Magnetic moments of Na2CoGe2O6 (Fdd2)

The starting structure is that of Na2ZnSi2O6 (Fdd2), with Zn replaced by Co, and Si replaced by Ge.

Method
VASP relaxed the atoms and the lattice in PBE+U, with PBE PAW potentials (O, Na_pv, Co, Ge_d), a 520 eV cutoff, Gaussian smearing of 0.05 eV, U = 3.32 eV on Co d and 4×4×4 k-points along the computed cell's own vectors. r2SCAN was run once at that geometry, with no U, from the same starting spins. The spins are collinear and spin–orbit coupling is left out, so no moment has an orbital part. An atom's moment is the part within a sphere round it, so the atoms' moments needn't add up to the cell's. In a test, such moments on V to Ni lay typically 0.2 to 0.4 μB from measured ordered moments. In a test, a search of spin orders like the one below ended with antiparallel spins for three in four known antiferromagnets, and with parallel ones for seven in eight ferromagnets.

Computing times, on virtual CPUs of a shared Intel Xeon server
Method | k-points | Work | Runs | Total CPU time
PBE+U (VASP) | 4×4×4 | 1 cell of 22 atoms, relaxed | 3 | 2.5 h
r2SCAN (VASP) | 4×4×4 | 1 cell of 22 atoms, fixed geometry | 1 | 97 min
A total includes any relaxation, mostly from another method's geometry, and further runs for band edges, spin states, other properties or references, whose cells and meshes can differ.

The PBE+U formation energy is against the pure elements, each relaxed by the same method but with no U on Co. It includes the fitted corrections of Wang et al. (2021) that the Materials Project uses: −0.687 eV for each O and −1.638 eV for each Co. In a test on known compounds, such values lay typically 0.05 eV per atom from measured enthalpies, and over 0.18 in one case of ten. It doesn't show whether the crystal is stable against other compounds.

Structure
The crystal is orthorhombic, Fdd2 (No. 43), with a = 7.500 Å, b = 21.964 Å, c = 7.754 Å. These and the sites are of the conventional cell, and the computed one has 22 atoms.

Element | Site | Position | Spin moment in PBE+U (μB) | Spin moment in r2SCAN (μB)
O | 16b | 0.0256, 0.2380, 0.1310 | 0.04 | 0.06
O | 16b | 0.1730, 0.1361, 0.3081 | 0.00 | 0.00
O | 16b | 0.0413, 0.0775, 0.6269 | 0.04 | 0.06
Na | 16b | 0.2380, 0.0793, 0.0295 | 0.00 | 0.00
Co | 8a | 0, 0, 0.7567 | 2.68 | 2.63
Ge | 16b | 0.2167, 0.0808, 0.4782 | 0.01 | 0.01

Results
Property | Method and value
Net spin moment of the 22-atom cell | PBE+U gives 6.00 μB, r2SCAN gives 6.00 μB
Formation energy | PBE+U gives −2.011 eV/atom
Volume | PBE+U gives 14.52 Å³ per atom

In PBE+U the state given has parallel spins, and a gap at the computed k-points. Its spins started with sizes of 4 μB on Co. The crystal was first relaxed from a start with parallel spins, and one other pattern of signs was then tried at that geometry. The first state is the one given. The other had antiparallel spins that cancel, and lay within 1 meV per atom of Co of it, above or below. So small a difference leaves the true order open. The relaxation kept the symmetry of the atoms and their starting spins. Any distortions of under 0.02 Å were then averaged out.